Relaxed structures: Cu2ZnGeS4

In Cu2ZnGeS4, one Zn atom in 4 was replaced by B or Bi. All runs used one cell of 32 atoms, in which the atoms and the lattice relaxed.

B substituting for Zn in Cu2ZnGeS4 (I-42m), 1 in 4, relaxed in r2SCAN:
{"group": "I-4m2", "cell": {"a": 7.418, "c": 21.024}, "sites": [["B", "2a", 0, 0, 0], ["Cu", "16j", 0.2404, 0.2407, 0.1224], ["Ge", "4e", 0, 0, 0.2561], ["Ge", "4f", 0, 0.5, 0.5002], ["S", "8i", 0, 0.2128, 0.9443], ["S", "8i", 0, 0.2382, 0.1898], ["S", "8i", 0, 0.2508, 0.6813], ["S", "8i", 0, 0.2573, 0.4351], ["Zn", "2b", 0, 0, 0.5], ["Zn", "2c", 0, 0.5, 0.25], ["Zn", "2d", 0, 0.5, 0.75]]}

B substituting for Zn in Cu2ZnGeS4 (I-42m), 1 in 4, relaxed in PBEsol:
{"group": "I-4m2", "cell": {"a": 7.39, "c": 20.78}, "sites": [["B", "2a", 0, 0, 0], ["Cu", "16j", 0.2403, 0.2413, 0.1223], ["Ge", "4e", 0, 0, 0.2566], ["Ge", "4f", 0, 0.5, 0.5013], ["S", "8i", 0, 0.211, 0.9435], ["S", "8i", 0, 0.2396, 0.189], ["S", "8i", 0, 0.2533, 0.68], ["S", "8i", 0, 0.2562, 0.4345], ["Zn", "2b", 0, 0, 0.5], ["Zn", "2c", 0, 0.5, 0.25], ["Zn", "2d", 0, 0.5, 0.75]]}

Bi substituting for Zn in Cu2ZnGeS4 (I-42m), 1 in 4, relaxed in r2SCAN:
{"group": "I-4m2", "cell": {"a": 7.648, "c": 21.195}, "sites": [["Bi", "2a", 0, 0, 0], ["Cu", "16j", 0.2401, 0.2469, 0.3721], ["Ge", "4e", 0, 0, 0.247], ["Ge", "4f", 0, 0.5, 0.0003], ["S", "8i", 0, 0.238, 0.6898], ["S", "8i", 0, 0.2451, 0.1857], ["S", "8i", 0, 0.2502, 0.4362], ["S", "8i", 0, 0.2832, 0.9248], ["Zn", "2b", 0, 0, 0.5], ["Zn", "2c", 0, 0.5, 0.25], ["Zn", "2d", 0, 0.5, 0.75]]}

Bi substituting for Zn in Cu2ZnGeS4 (I-42m), 1 in 4, relaxed in PBEsol:
{"group": "I-4m2", "cell": {"a": 7.602, "c": 21.005}, "sites": [["Bi", "2a", 0, 0, 0], ["Cu", "16j", 0.2403, 0.2471, 0.372], ["Ge", "4e", 0, 0, 0.2469], ["Ge", "4f", 0, 0.5, 0.0007], ["S", "8i", 0, 0.2402, 0.6888], ["S", "8i", 0, 0.2474, 0.1847], ["S", "8i", 0, 0.2488, 0.4353], ["S", "8i", 0, 0.2833, 0.9238], ["Zn", "2b", 0, 0, 0.5], ["Zn", "2c", 0, 0.5, 0.25], ["Zn", "2d", 0, 0.5, 0.75]]}
